Relaxed structures: SnSi2Ge3

In SnSi2Ge3, one Sn atom in 4 was replaced by Al, Ga or Ta. All runs used one cell of 24 atoms, in which the atoms and the lattice relaxed.

Al substituting for Sn in SnSi2Ge3 (P3m1), 1 in 4, relaxed in PBE (GPAW):
{"group": "P3m1", "cell": {"a": 8.107, "c": 10.123}, "sites": [["Al", "1a", 0, 0, 0.3425], ["Ge", "1a", 0, 0, 0.5906], ["Ge", "1b", "1/3", "2/3", 0.9181], ["Ge", "1c", "2/3", "1/3", 0.2319], ["Ge", "3d", 0.1562, 0.3124, 0.2319], ["Ge", "3d", 0.3331, 0.1666, 0.9146], ["Ge", "3d", 0.5001, 0.0003, 0.5992], ["Si", "1b", "1/3", "2/3", 0.6769], ["Si", "1c", "2/3", "1/3", 0.9931], ["Si", "3d", 0.1662, 0.3324, 0.9942], ["Si", "3d", 0.3303, 0.1652, 0.6741], ["Sn", "3d", 0.0074, 0.5037, 0.3348]]}

Ga substituting for Sn in SnSi2Ge3 (P3m1), 1 in 4, relaxed in PBE (GPAW):
{"group": "P3m1", "cell": {"a": 8.109, "c": 10.109}, "sites": [["Ga", "1a", 0, 0, 0.3422], ["Ge", "1a", 0, 0, 0.5891], ["Ge", "1b", "1/3", "2/3", 0.9188], ["Ge", "1c", "2/3", "1/3", 0.2312], ["Ge", "3d", 0.1563, 0.3127, 0.233], ["Ge", "3d", 0.3326, 0.1663, 0.9144], ["Ge", "3d", 0.5001, 0.0003, 0.5993], ["Si", "1b", "1/3", "2/3", 0.6771], ["Si", "1c", "2/3", "1/3", 0.9921], ["Si", "3d", 0.166, 0.3319, 0.9947], ["Si", "3d", 0.3302, 0.1651, 0.6736], ["Sn", "3d", 0.0064, 0.5032, 0.3349]]}

Ta substituting for Sn in SnSi2Ge3 (P3m1), 1 in 4, relaxed in PBE (GPAW):
{"group": "P3m1", "cell": {"a": 8.09, "c": 10.223}, "sites": [["Ge", "1a", 0, 0, 0.5995], ["Ge", "1b", "1/3", "2/3", 0.9131], ["Ge", "1c", "2/3", "1/3", 0.2342], ["Ge", "3d", 0.1561, 0.3122, 0.2248], ["Ge", "3d", 0.3361, 0.168, 0.9161], ["Ge", "3d", 0.5005, 0.0011, 0.601], ["Si", "1b", "1/3", "2/3", 0.6748], ["Si", "1c", "2/3", "1/3", 0.9975], ["Si", "3d", 0.1671, 0.3342, 0.9887], ["Si", "3d", 0.3324, 0.1662, 0.6774], ["Sn", "3d", 0.0041, 0.502, 0.3377], ["Ta", "1a", 0, 0, 0.3438]]}
